Crystal record: Rb2Gd2Ti3O10 (I4/mmm)

The starting structure is that of K2La2Ti3O10 (I4/mmm), with La replaced by Gd, and K replaced by Rb.

VASP relaxed the atoms and the lattice in PBE+U, with PBE PAW potentials (O, Ti_pv, Rb_sv, Gd), a 520 eV cutoff, Gaussian smearing of 0.05 eV, U = 6 eV on Gd f and 6×6×6 k-points along the computed cell's own vectors. The spins are collinear and spin–orbit coupling is left out, so no moment has an orbital part. An atom's moment is the part within a sphere round it, so the atoms' moments needn't add up to the cell's. In a test, a search of spin orders like the one below ended with antiparallel spins for three in four known antiferromagnets, and with parallel ones for seven in eight ferromagnets.

Computing times, on virtual CPUs of a shared Intel Xeon server
Method | k-points | Work | Runs | Total CPU time
PBE+U (VASP) | 6×6×6 | 1 cell of 17 atoms, relaxed | 3 | 2.5 h
A total includes any relaxation, mostly from another method's geometry, and further runs for band edges, spin states, other properties or references, whose cells and meshes can differ.

A machine-learned potential finds that the relaxed structure, once disturbed, distorts and gains about 49 meV per atom or more. The PBE+U formation energy is against the pure elements, each relaxed by the same method. It includes the fitted corrections of Wang et al. (2021) that the Materials Project uses: −0.687 eV for each O. In a test on known compounds, such values lay typically 0.05 eV per atom from measured enthalpies, and over 0.18 in one case of ten. It doesn't show whether the crystal is stable against other compounds.

Net spin moment of the 17-atom cell: PBE+U gives 14.00 μB
Formation energy: PBE+U gives −3.325 eV/atom
Volume: PBE+U gives 13.72 Å³ per atom

In PBE+U the state given has parallel spins, and a gap at the computed k-points. Its spins started with sizes of 0.6 μB on Ti and 7 μB on Gd. The crystal was first relaxed from a start with parallel spins, and one other pattern of signs was then tried at that geometry. The first state is the one given. The other had antiparallel spins that cancel, and lay within 1 meV per atom of Gd of it, above or below. So small a difference leaves the true order open. The relaxation kept the symmetry of the atoms and their starting spins. Any distortions of under 0.02 Å were then averaged out.

The crystal is tetragonal (I4/mmm). Its 17-atom cell in JSON:
{"lattice_angstrom": [[0.0, -3.8975, 0.0], [-3.8975, 0.0, 0.0], [1.9487, -1.9487, -15.3602]], "species": ["O", "O", "O", "O", "O", "O", "O", "O", "O", "O", "Ti", "Ti", "Ti", "Rb", "Rb", "Gd", "Gd"], "fractional": [[0.8094, 0.1906, 0.3812], [0.1906, 0.8094, 0.6188], [0.3805, 0.1195, 0.2389], [0.8805, 0.6195, 0.2389], [0.6195, 0.8805, 0.7611], [0.1195, 0.3805, 0.7611], [0.9378, 0.0622, 0.1243], [0.0, 0.5, 0.0], [0.5, 0.0, 0.0], [0.0622, 0.9378, 0.8757], [0.1328, 0.8672, 0.7344], [0.8672, 0.1328, 0.2656], [0.0, 0.0, 0.0], [0.2937, 0.7063, 0.4126], [0.7063, 0.2937, 0.5874], [0.4305, 0.5695, 0.139], [0.5695, 0.4305, 0.861]]}

Spin moments in μB, in the same order of atoms:
PBE+U: 0.00 0.00 −0.01 −0.01 −0.01 −0.01 −0.01 −0.01 −0.01 −0.01 0.00 0.00 0.00 0.00 0.00 6.84 6.84